Relaxed structures: AgBS2

Biaxial strain was applied to AgBS2 in the (001) plane. Positive strain is tensile. Indices refer to the conventional cell of the ordered crystal (I-42d). The atoms and the rest of the lattice relaxed, so that the only stress is the imposed one.

AgBS2 (I-42d), -1% biaxial strain in the (001) plane, relaxed in r2SCAN (VASP):
{"group": "I-42d", "cell": {"a": 5.436, "c": 8.673}, "sites": [["Ag", "4a", 0, 0, 0], ["B", "4b", 0, 0, 0.5], ["S", "8d", 0.1613, 0.75, 0.625]]}

AgBS2 (I-42d), -1% biaxial strain in the (001) plane, relaxed in PBEsol (Quantum ESPRESSO):
{"group": "I-42d", "cell": {"a": 5.333, "c": 8.769}, "sites": [["Ag", "4a", 0, 0, 0], ["B", "4b", 0, 0, 0.5], ["S", "8d", 0.1657, 0.75, 0.625]]}

AgBS2 (I-42d), -2% biaxial strain in the (001) plane, relaxed in r2SCAN (VASP):
{"group": "I-42d", "cell": {"a": 5.381, "c": 8.8}, "sites": [["Ag", "4a", 0, 0, 0], ["B", "4b", 0, 0, 0.5], ["S", "8d", 0.1622, 0.75, 0.625]]}

AgBS2 (I-42d), -2% biaxial strain in the (001) plane, relaxed in PBEsol (Quantum ESPRESSO):
{"group": "I-42d", "cell": {"a": 5.279, "c": 8.897}, "sites": [["Ag", "4a", 0, 0, 0], ["B", "4b", 0, 0, 0.5], ["S", "8d", 0.1664, 0.75, 0.625]]}

AgBS2 (I-42d), -3% biaxial strain in the (001) plane, relaxed in r2SCAN (VASP):
{"group": "I-42d", "cell": {"a": 5.327, "c": 8.926}, "sites": [["Ag", "4a", 0, 0, 0], ["B", "4b", 0, 0, 0.5], ["S", "8d", 0.1631, 0.75, 0.625]]}

AgBS2 (I-42d), -3% biaxial strain in the (001) plane, relaxed in PBEsol (Quantum ESPRESSO):
{"group": "I-42d", "cell": {"a": 5.225, "c": 9.024}, "sites": [["Ag", "4a", 0, 0, 0], ["B", "4b", 0, 0, 0.5], ["S", "8d", 0.1671, 0.75, 0.625]]}

AgBS2 (I-42d), -3% biaxial strain in the (001) plane, other dimensions held, relaxed in r2SCAN (VASP):
{"group": "I-42d", "cell": {"a": 5.327, "c": 8.545}, "sites": [["Ag", "4a", 0, 0, 0], ["B", "4b", 0, 0, 0.5], ["S", "8d", 0.1633, 0.75, 0.625]]}

AgBS2 (I-42d), -3% biaxial strain in the (001) plane, other dimensions held, relaxed in PBEsol (Quantum ESPRESSO):
{"group": "I-42d", "cell": {"a": 5.225, "c": 8.638}, "sites": [["Ag", "4a", 0, 0, 0], ["B", "4b", 0, 0, 0.5], ["S", "8d", 0.167, 0.75, 0.625]]}
